Relaxed structures: Sr2Ir3AuGa4

In Sr2Ir3AuGa4, one Ga atom in 12 (site 1 of 3) was replaced by Al, Ge or Pb. All runs used one cell of 30 atoms, in which the atoms and the lattice relaxed.

Sr2Ir3AuGa4 (C222), relaxed in r2SCAN:
{"group": "C222", "cell": {"a": 6.083, "b": 6.122, "c": 10.432}, "sites": [["Au", "2b", 0, 0.5, 0], ["Ga", "2c", 0, 0.5, 0.5], ["Ga", "2d", 0, 0, 0.5], ["Ga", "4k", 0.25, 0.25, 0.8662], ["Ir", "2a", 0, 0, 0], ["Ir", "4k", 0.25, 0.25, 0.6265], ["Sr", "4k", 0.25, 0.25, 0.2526]]}

Sr2Ir3AuGa4 (C222), relaxed in PBEsol:
{"group": "C222", "cell": {"a": 5.966, "b": 6.005, "c": 10.612}, "sites": [["Au", "2b", 0, 0.5, 0], ["Ga", "2c", 0, 0.5, 0.5], ["Ga", "2d", 0, 0, 0.5], ["Ga", "4k", 0.25, 0.25, 0.8638], ["Ir", "2a", 0, 0, 0], ["Ir", "4k", 0.25, 0.25, 0.6286], ["Sr", "4k", 0.25, 0.25, 0.2542]]}

Sr2Ir3AuGa4 (C222), relaxed in r2SCAN+rVV10+SOC:
{"group": "C222", "cell": {"a": 6.006, "b": 6.035, "c": 10.543}, "sites": [["Au", "2b", 0, 0.5, 0], ["Ga", "2c", 0, 0.5, 0.5], ["Ga", "2d", 0, 0, 0.5], ["Ga", "4k", 0.25, 0.25, 0.8647], ["Ir", "2a", 0, 0, 0], ["Ir", "4k", 0.25, 0.25, 0.6281], ["Sr", "4k", 0.25, 0.25, 0.2537]]}

Al substituting for Ga (site 1 of 3) in Sr2Ir3AuGa4 (C222), 1 in 12, relaxed in r2SCAN:
{"group": "C222", "cell": {"a": 6.045, "b": 18.265, "c": 10.533}, "sites": [["Al", "2c", 0, 0.5, 0.5], ["Au", "2b", 0, 0.5, 0], ["Au", "4g", 0, 0.1673, 0], ["Ga", "2d", 0, 0, 0.5], ["Ga", "4h", 0, 0.1659, 0.5], ["Ga", "4h", 0, 0.3349, 0.5], ["Ga", "4k", 0.25, 0.25, 0.1362], ["Ga", "8l", 0.2497, 0.4164, 0.8664], ["Ir", "2a", 0, 0, 0], ["Ir", "4g", 0, 0.3327, 0], ["Ir", "4k", 0.25, 0.25, 0.3742], ["Ir", "8l", 0.2488, 0.4176, 0.6279], ["Sr", "4k", 0.25, 0.25, 0.7455], ["Sr", "8l", 0.2496, 0.0834, 0.2518]]}

Al substituting for Ga (site 1 of 3) in Sr2Ir3AuGa4 (C222), 1 in 12, relaxed in PBEsol:
{"group": "C222", "cell": {"a": 5.947, "b": 17.961, "c": 10.664}, "sites": [["Al", "2c", 0, 0.5, 0.5], ["Au", "2b", 0, 0.5, 0], ["Au", "4g", 0, 0.1672, 0], ["Ga", "2d", 0, 0, 0.5], ["Ga", "4h", 0, 0.1661, 0.5], ["Ga", "4h", 0, 0.3346, 0.5], ["Ga", "4k", 0.25, 0.25, 0.1376], ["Ga", "8l", 0.2496, 0.4165, 0.8643], ["Ir", "2a", 0, 0, 0], ["Ir", "4g", 0, 0.3329, 0], ["Ir", "4k", 0.25, 0.25, 0.3721], ["Ir", "8l", 0.2489, 0.4174, 0.6294], ["Sr", "4k", 0.25, 0.25, 0.7446], ["Sr", "8l", 0.2497, 0.0834, 0.253]]}

Ge substituting for Ga (site 1 of 3) in Sr2Ir3AuGa4 (C222), 1 in 12, relaxed in r2SCAN:
{"group": "C222", "cell": {"a": 6.249, "b": 18.158, "c": 10.297}, "sites": [["Au", "2b", 0, 0.5, 0], ["Au", "4g", 0, 0.1662, 0], ["Ga", "2d", 0, 0, 0.5], ["Ga", "4h", 0, 0.1661, 0.5], ["Ga", "4h", 0, 0.3315, 0.5], ["Ga", "4k", 0.25, 0.25, 0.1312], ["Ga", "8l", 0.25, 0.4168, 0.867], ["Ge", "2c", 0, 0.5, 0.5], ["Ir", "2a", 0, 0, 0], ["Ir", "4g", 0, 0.3336, 0], ["Ir", "4k", 0.25, 0.25, 0.3738], ["Ir", "8l", 0.2453, 0.4178, 0.6236], ["Sr", "4k", 0.25, 0.25, 0.7491], ["Sr", "8l", 0.2497, 0.0835, 0.2514]]}

Ge substituting for Ga (site 1 of 3) in Sr2Ir3AuGa4 (C222), 1 in 12, relaxed in PBEsol:
{"group": "C222", "cell": {"a": 6.016, "b": 18.073, "c": 10.51}, "sites": [["Au", "2b", 0, 0.5, 0], ["Au", "4g", 0, 0.1662, 0], ["Ga", "2d", 0, 0, 0.5], ["Ga", "4h", 0, 0.1663, 0.5], ["Ga", "4h", 0, 0.3316, 0.5], ["Ga", "4k", 0.25, 0.25, 0.1342], ["Ga", "8l", 0.2498, 0.4168, 0.8638], ["Ge", "2c", 0, 0.5, 0.5], ["Ir", "2a", 0, 0, 0], ["Ir", "4g", 0, 0.3338, 0], ["Ir", "4k", 0.25, 0.25, 0.3712], ["Ir", "8l", 0.2452, 0.4177, 0.6261], ["Sr", "4k", 0.25, 0.25, 0.7473], ["Sr", "8l", 0.2492, 0.0836, 0.2535]]}

Pb substituting for Ga (site 1 of 3) in Sr2Ir3AuGa4 (C222), 1 in 12, relaxed in r2SCAN:
{"group": "C222", "cell": {"a": 6.309, "b": 18.305, "c": 10.327}, "sites": [["Au", "2b", 0, 0.5, 0], ["Au", "4g", 0, 0.167, 0], ["Ga", "2d", 0, 0, 0.5], ["Ga", "4h", 0, 0.1706, 0.5], ["Ga", "4h", 0, 0.3307, 0.5], ["Ga", "4k", 0.25, 0.25, 0.1298], ["Ga", "8l", 0.2494, 0.0835, 0.8702], ["Ir", "2a", 0, 0, 0], ["Ir", "4g", 0, 0.3334, 0], ["Ir", "4k", 0.25, 0.25, 0.3718], ["Ir", "8l", 0.2354, 0.089, 0.6297], ["Pb", "2c", 0, 0.5, 0.5], ["Sr", "4k", 0.25, 0.25, 0.7524], ["Sr", "8l", 0.248, 0.0845, 0.2481]]}

Pb substituting for Ga (site 1 of 3) in Sr2Ir3AuGa4 (C222), 1 in 12, relaxed in PBEsol:
{"group": "C222", "cell": {"a": 6.211, "b": 18.153, "c": 10.377}, "sites": [["Au", "2b", 0, 0.5, 0], ["Au", "4g", 0, 0.167, 0], ["Ga", "2d", 0, 0, 0.5], ["Ga", "4h", 0, 0.1706, 0.5], ["Ga", "4h", 0, 0.3309, 0.5], ["Ga", "4k", 0.25, 0.25, 0.131], ["Ga", "8l", 0.2494, 0.0834, 0.869], ["Ir", "2a", 0, 0, 0], ["Ir", "4g", 0, 0.3334, 0], ["Ir", "4k", 0.25, 0.25, 0.3706], ["Ir", "8l", 0.2351, 0.0889, 0.6309], ["Pb", "2c", 0, 0.5, 0.5], ["Sr", "4k", 0.25, 0.25, 0.752], ["Sr", "8l", 0.2487, 0.0845, 0.2484]]}

Pb substituting for Ga (site 1 of 3) in Sr2Ir3AuGa4 (C222), 1 in 12, relaxed in r2SCAN+rVV10+SOC:
{"group": "C222", "cell": {"a": 6.145, "b": 18.317, "c": 10.419}, "sites": [["Au", "2b", 0, 0.5, 0], ["Au", "4g", 0, 0.1668, 0], ["Ga", "2d", 0, 0, 0.5], ["Ga", "4h", 0, 0.1709, 0.5], ["Ga", "4h", 0, 0.3306, 0.5], ["Ga", "4k", 0.25, 0.25, 0.1309], ["Ga", "8l", 0.2489, 0.0834, 0.8679], ["Ir", "2a", 0, 0, 0], ["Ir", "4g", 0, 0.3337, 0], ["Ir", "4k", 0.25, 0.25, 0.3697], ["Ir", "8l", 0.2349, 0.0888, 0.6307], ["Pb", "2c", 0, 0.5, 0.5], ["Sr", "4k", 0.25, 0.25, 0.7515], ["Sr", "8l", 0.2497, 0.4155, 0.2496]]}
